Relaxed structures: AgIn2Te3I

One point defect at a time was put into AgIn2Te3I: In vacancy (next to 4 Te); Te vacancy (next to 3 In); Te-on-I antisite. The perfect cell has 28 atoms. Its lattice was held, and the atoms relaxed.

AgIn2Te3I (P1), relaxed in PBEsol:
28
Lattice="-7.2907 -6.6641 0.0838 -6.0576 2.2214 -7.636 8.5237 -2.2214 -7.8037" pbc="T T T"
Te -4.297 -4.441 -13.982
In -1.6 -4.444 -13.324
Te -0.991 -6.665 -11.667
Te -0.991 -2.222 -11.667
In 1.844 -2.223 -11.514
In -5.447 -4.445 -11.431
Te 2.729 -4.444 -10.074
Te -4.561 -6.666 -9.991
Te -4.561 -2.223 -9.991
I 5.679 -2.219 -8.174
I -1.612 -4.44 -8.09
I -1.612 0.003 -8.09
I -8.902 -2.219 -8.007
Ag 1.206 -4.442 -7.839
Ag -6.085 -2.22 -7.755
Ag 1.206 0.001 -7.839
Te -5.53 -4.441 -6.262
Te 1.761 -2.22 -6.345
Te -5.53 0.001 -6.262
In 4.458 -2.222 -5.688
In -2.833 -4.444 -5.604
In -2.833 -0.001 -5.604
Te -2.224 -6.665 -3.947
Te -2.224 -2.222 -3.947
In 0.611 -2.223 -3.795
In -6.68 -4.445 -3.711
Te -5.794 -6.666 -2.271
Ag -0.027 0.001 -0.119

AgIn2Te3I (P1), relaxed in r2SCAN:
28
Lattice="-7.4271 -6.7105 0.0705 -6.1872 2.2368 -7.8334 8.667 -2.2368 -7.9744" pbc="T T T"
Te -4.373 -4.473 -14.28
In -1.656 -4.474 -13.654
Te -1.005 -6.711 -12.019
Te -1.005 -2.237 -12.019
In 1.844 -2.238 -11.809
In -5.584 -4.474 -11.739
Te -4.753 -6.711 -10.276
Te 2.675 -4.474 -10.346
Te -4.753 -2.237 -10.276
I 5.772 -2.236 -8.298
I -1.656 -4.473 -8.228
I -9.083 -2.236 -8.157
I -1.656 0.001 -8.228
Ag 1.239 -4.474 -8.01
Ag 1.239 0 -8.01
Ag -6.188 -2.237 -7.94
Te -5.613 -4.473 -6.376
Te 1.815 -2.237 -6.446
Te -5.613 0 -6.376
In -2.895 -4.474 -5.75
In 4.532 -2.237 -5.821
In -2.895 0 -5.75
Te -2.245 -6.711 -4.115
Te -2.245 -2.237 -4.115
In 0.604 -2.238 -3.905
In -6.823 -4.474 -3.835
Te -5.992 -6.711 -2.372
Ag -0.001 0 -0.106

A neutral In vacancy (next to 4 Te) in AgIn2Te3I (P1), 28-atom cell, relaxed in PBEsol:
27
Lattice="-7.2907 -6.6641 0.0838 -6.0576 2.2214 -7.636 8.5237 -2.2214 -7.8037" pbc="T T T"
Te -4.163 -4.455 -13.981
In -1.455 -4.514 -13.143
In 1.846 -2.228 -11.559
Te -0.999 -2.145 -11.607
Te -0.529 -6.632 -11.451
In -5.458 -4.449 -11.462
Te 2.07 -4.839 -10.546
Te -4.444 -6.673 -10.022
Te -4.599 -2.2 -9.989
I 5.714 -2.234 -8.128
I -1.594 -4.502 -8.031
Ag 1.289 -4.495 -7.985
I -1.514 -0.005 -8.006
I -8.804 -2.14 -7.862
Ag -5.899 -6.57 -7.719
Ag -5.933 -2.313 -7.618
Te 1.717 -2.267 -6.414
Te -5.375 0.048 -6.295
Te -5.679 -4.476 -6.022
In 4.418 -2.225 -5.689
In -2.969 -4.452 -5.619
In -2.658 0.13 -5.462
Te -2.256 -6.67 -3.946
Te -2.346 -2.258 -3.929
In 0.496 -2.208 -3.804
Te -6.409 -6.316 -2.693
Ag -7.206 -6.653 -0.134

A neutral In vacancy (next to 4 Te) in AgIn2Te3I (P1), 28-atom cell, relaxed in r2SCAN:
27
Lattice="-7.4271 -6.7105 0.0705 -6.1872 2.2368 -7.8334 8.667 -2.2368 -7.9744" pbc="T T T"
Te -4.254 -4.487 -14.289
In -1.528 -4.536 -13.48
Te -1.029 -2.155 -11.969
Te -0.664 -6.663 -11.769
In -5.603 -4.479 -11.784
In 1.826 -2.245 -11.844
Te 2.033 -4.826 -10.78
Te -4.646 -6.718 -10.322
Te -4.783 -2.232 -10.285
I 5.798 -2.262 -8.264
I -1.613 -4.505 -8.184
Ag 1.344 -4.503 -8.162
I -1.575 0.028 -8.131
I -8.992 -2.193 -8.013
Ag -5.991 -6.621 -7.915
Ag -6.009 -2.323 -7.812
Te 1.764 -2.273 -6.505
Te -5.469 0.039 -6.39
Te -5.728 -4.511 -6.203
In -3.016 -4.476 -5.789
In 4.489 -2.23 -5.832
In -2.725 0.129 -5.597
Te -2.278 -6.708 -4.123
Te -2.362 -2.276 -4.098
In 0.49 -2.233 -3.9
Te -6.535 -6.437 -2.728
Ag -7.3 -6.726 -0.133

A neutral Te vacancy (next to 3 In) in AgIn2Te3I (P1), 28-atom cell, relaxed in PBEsol:
27
Lattice="-7.2907 -6.6641 0.0838 -6.0576 2.2214 -7.636 8.5237 -2.2214 -7.8037" pbc="T T T"
Te -4.006 -4.424 -13.924
In -1.267 -4.67 -13.17
Te -0.914 -2.246 -11.641
In 1.913 -2.226 -11.573
In -5.39 -4.46 -11.455
Te 2.289 -4.741 -10.346
Te -4.414 -6.693 -10.041
Te -4.505 -2.186 -10.033
I 5.749 -2.213 -8.068
I -1.526 -0.035 -8.092
I -8.749 -2.049 -7.953
I -1.638 -4.509 -7.87
Ag 1.226 -4.472 -7.87
Ag 1.319 -0.026 -7.917
Ag -5.924 -2.178 -7.728
Te 1.74 -2.253 -6.35
Te -5.653 -4.464 -6.28
Te -5.229 0.057 -6.239
In 4.437 -2.257 -5.636
In -2.5 0.264 -5.461
In -2.997 -4.452 -5.434
In -7.615 -4.479 -4.151
Te -2.206 -6.709 -3.869
Te -2.324 -2.166 -3.886
In 0.505 -2.228 -3.788
Te -6.246 -6.419 -2.512
Ag -7.209 -6.622 0.042

A neutral Te-on-I antisite in AgIn2Te3I (P1), 28-atom cell, spin-polarized, relaxed in PBEsol:
28
Lattice="-7.2907 -6.6641 0.0838 -6.0576 2.2214 -7.636 8.5237 -2.2214 -7.8037" pbc="T T T"
Te -4.263 -4.454 -13.936
In -1.451 -4.451 -13.609
Te -1.01 -6.594 -11.731
Te -1.019 -2.303 -11.733
In 1.801 -2.239 -11.507
In -5.425 -4.432 -11.393
Te -4.569 -6.688 -9.978
Te 2.725 -4.443 -10.049
Te -4.569 -2.22 -9.911
Te -8.956 -2.211 -8.326
I 5.705 -2.324 -8.16
I -1.577 0.081 -8.075
I -1.604 -4.426 -8.047
Ag 1.223 -4.461 -7.788
Ag -6.345 -2.212 -7.773
Ag -6.044 -6.643 -7.697
Te -5.536 -4.373 -6.257
Te 1.773 -2.217 -6.306
Te -5.527 -0.053 -6.266
In 4.493 -2.24 -5.663
In -2.83 -4.437 -5.559
In -2.81 0.01 -5.585
Te -2.218 -6.672 -3.914
Te -2.224 -2.209 -3.907
In -6.714 -4.436 -3.692
In 0.617 -2.226 -3.736
Te -5.778 -6.641 -2.245
Ag 0.002 -0.003 -0.066

A neutral Te-on-I antisite in AgIn2Te3I (P1), 28-atom cell, spin-polarized, relaxed in r2SCAN:
28
Lattice="-7.4271 -6.7105 0.0705 -6.1872 2.2368 -7.8334 8.667 -2.2368 -7.9744" pbc="T T T"
Te -4.355 -4.475 -14.241
In -1.56 -4.476 -13.832
Te -1.014 -6.666 -12.049
Te -1.021 -2.288 -12.044
In 1.818 -2.242 -11.812
In -5.553 -4.457 -11.702
Te -4.753 -6.729 -10.268
Te 2.669 -4.473 -10.343
Te -4.786 -2.236 -10.179
Te -9.127 -2.224 -8.376
I 5.793 -2.387 -8.289
I -1.643 -4.467 -8.228
I -1.625 0.137 -8.217
Ag 1.258 -4.492 -7.985
Ag -6.151 -6.705 -7.899
Ag -6.482 -2.234 -7.893
Te -5.605 -4.429 -6.381
Te 1.825 -2.24 -6.421
Te -5.603 -0.038 -6.384
In 4.552 -2.262 -5.804
In -2.878 -4.467 -5.748
In -2.876 0.017 -5.736
Te -2.227 -6.714 -4.127
Te -2.22 -2.23 -4.12
In 0.631 -2.253 -3.86
In -6.842 -4.471 -3.833
Te -5.992 -6.694 -2.356
Ag -7.402 -6.701 0.011
